Cu3In3N2Bi2 (P4mm)

The starting structure is that of Ca3NBi (Pm-3m), with Ca replaced by equal parts of Cu and In in one ordered arrangement.

Method
The geometry is from PBEsol (VASP, 520 eV cutoff) under symmetry constraints. Values from the machine-learned potential PET-OMat-S follow a separate relaxation.

Computing times, on virtual CPUs of a shared server
Method | k-points | One run
PBEsol (VASP) | 8×8×3 | 3.7 min on 2 CPUs
r2SCAN (VASP) | 8×8×3 | 5.8 min on 4 CPUs
PET-OMat-S | n/a | under 1 s on 1 CPU
One run is the wall time to compute the 10-atom cell from scratch, at fixed geometry with those k-points, plus any analysis of its bands, orbitals and charges, which differs between methods.

A machine-learned potential finds that this structure, once disturbed, distorts and gains at least 116 meV per atom. The density of states is a broadened average over interpolated bands, and can be 20% or more from the value at the Fermi level itself.

Structure
The crystal is tetragonal (P4mm). Its primitive cell in extended XYZ format, in Å:
10
Lattice="4.2188 0 0 0 4.2188 0 0 0 10.5373" pbc="T T T"
N 2.109 2.109 3.694
N 2.109 2.109 7.578
Cu 0 2.109 7.36
Cu 2.109 2.109 5.62
Cu 2.109 0 7.36
In 0 2.109 2.735
In 2.109 2.109 9.761
In 2.109 0 2.735
Bi 0 0 0.425
Bi 0 0 5.419

Properties
Property | PBEsol | PET-OMat-S
Formation energy (eV/atom) | 0.379 | 0.416
Volume per atom (Å³) | 18.75 | 19.79
Density of states at E_F (states/eV per atom) | 0.44 | n/a

It has no band gap in PBEsol.

Stability
At 0 K, PET-OMat-S finds a vibration that is very soft or unstable. In PBEsol it is unstable against its elements.